Monoclinic C5FeSe5 from first principles

C5FeSe5 was derived from C5FeO5 (C2/c) by replacing O by Se.

Method
Our DFT code relaxed the cell in r2SCAN+rVV10, with our DFT code's soft PAW datasets, plane waves to 500 eV, Gaussian smearing of 0.02 eV. That geometry also served for the hybrid HSE06 (our DFT code). A copy was also relaxed with rVV10 (our DFT code).

Computing times, on virtual CPUs of a shared AMD EPYC server
Method | k-points | One run
r2SCAN+rVV10 (our DFT code) | 3×3×2 | 68 s on 2 CPUs
r2SCAN+rVV10 (VASP) | 3×3×2 | not given
rVV10 (our DFT code) | 3×3×2 | 34 s on 2 CPUs
r2SCAN (VASP) | 3×3×2 | not given
MGGAC (VASP) | 3×3×2 | not given
CAM-B3LYP (VASP) | 2×2×1 | not given
HSE06 (our DFT code) | 2×2×2 | 2 min on 2 CPUs
One run is the wall time to compute the 22-atom cell from scratch, at fixed geometry with those k-points, plus any analysis of its bands, orbitals and charges, which differs between methods. Semilocal runs correct the energies, forces and stresses of HSE06 (our DFT code) for a coarse k-mesh, and a single run's time leaves them out.

The properties listed below are for a state with no moment on Fe. The formation energy's elemental references include diamond-cubic C. The HSE06 k-mesh is coarse, which can put its gap about 0.05 eV off.

Structure
data_C5FeSe5
_symmetry_space_group_name_H-M 'C2/c'
_symmetry_Int_Tables_number 15
_cell_length_a 13.562
_cell_length_b 7.682
_cell_length_c 11.356
_cell_angle_alpha 90
_cell_angle_beta 114.01
_cell_angle_gamma 90
loop_
_atom_site_label
_atom_site_fract_x
_atom_site_fract_y
_atom_site_fract_z
C1 0.0994 0.1474 0.185
C2 0 0.0639 0.75
C3 0.0765 0.2868 0.3896
Se1 0.1852 0.1146 0.1142
Se2 0.1428 0.603 0.0282
Se3 0 0.7168 0.25
Fe1 0 0.1665 0.25

Properties
Method | Band gap (eV) | Formation energy (eV/atom) | Volume per atom (Å³) | Harmonic-mean electron mass (m_e)
r2SCAN+rVV10 | 1.70 | 1.012 | 24.56 | 3.082
HSE06 | 2.24 | n/a | n/a | 2.796
rVV10 | 1.36 | 0.921 | 24.30 | 2.810

In r2SCAN+rVV10 the gap is indirect; the valence edge is mainly Se p and Fe d; the conduction edge is mainly C p and Fe d. CAM-B3LYP typically makes a semiconductor's gap 2.5 eV too wide. The hybrid CAM-B3LYP in the program VASP disagrees on the band gap, giving 4.94 eV. Local-orbital LDA in the program CP2K disagrees on the volume per atom, giving 21.98 Å³.

Stability
At 0 K, rVV10 finds almost no stiffness against one strain. In r2SCAN+rVV10 it is unstable against its elements.